Relaxed structures: BaAs2

Superlattices of BaAs2 and BaP2 were built with (0001) interfaces. Each has n planes of As and then n of P, and n was varied. Each stands free: its atoms and lattice relaxed, so the two kinds of layer share one in-plane lattice. The two pure crystals are given unstrained, in the same structure.

BaAsP (P6/mmm), 2 + 2 superlattice, unstable to distortion according to a learned potential, relaxed in PBE (Quantum ESPRESSO):
{"group": "P6/mmm", "cell": {"a": 4.497, "c": 18.554}, "sites": [["As", "4h", "1/3", "2/3", 0.3721], ["Ba", "1a", 0, 0, 0], ["Ba", "1b", 0, 0, 0.5], ["Ba", "2e", 0, 0, 0.2403], ["P", "4h", "1/3", "2/3", 0.1221]]}
